Crystal record: Ta4P5 (I4/m)

Ta4P5 was built from Ta4N5 (I4/m) by replacing N by P.

Method
r2SCAN: meta-GGA DFT (VASP), gave the structure
PBEsol: plane-wave DFT (GPAW), relaxed for itself
SevenNet-l3i5: machine-learned potential, relaxed for itself

Computing times, on virtual CPUs of a shared Intel Xeon server
Method | k-points | One run
r2SCAN (VASP) | 9×9×9 | not given
PBEsol (GPAW) | 9×9×9 | 5.1 min on 8 CPUs
r2SCAN+rVV10 (VASP) | 9×9×9 | not given
SevenNet-l3i5 | n/a | under 1 s on 1 CPU
One run is the wall time to compute the 9-atom cell from scratch, at fixed geometry with those k-points, plus any analysis of its bands, orbitals and charges, which differs between methods.

The formation energy's elemental references include orthorhombic P. The density of states is a broadened average over interpolated bands, and can be 20% or more from the value at the Fermi level itself.

Structure
The crystal is tetragonal (I4/m). Its primitive cell in extended XYZ format, in Å:
9
Lattice="-3.9241 3.9241 2.4781 3.9241 -3.9241 2.4781 3.9241 3.9241 -2.4781" pbc="T T T"
P 0 0 0
P 4.661 1.753 0
P -0.737 2.171 2.478
P 1.753 3.187 0
P 2.171 0.737 2.478
Ta 2.405 0.653 0
Ta 1.519 3.271 2.478
Ta 0.653 5.443 0
Ta 3.271 -1.519 2.478

Properties
Property | Method and value
Formation energy (eV/atom) | r2SCAN gives −0.585, PBEsol gives −0.595, SevenNet-l3i5 gives −0.694
Volume per atom (Å³) | r2SCAN gives 16.96, PBEsol gives 16.46, SevenNet-l3i5 gives 17.51
Bulk modulus (GPa) | SevenNet-l3i5 gives 125
Density of states at E_F (states/eV per atom) | r2SCAN gives 0.44, PBEsol gives 0.47

It has no band gap in r2SCAN, and the states at the Fermi level are mainly Ta d.

Stability
At 0 K, SevenNet-l3i5 finds no imaginary vibration in a supercell of 72 atoms.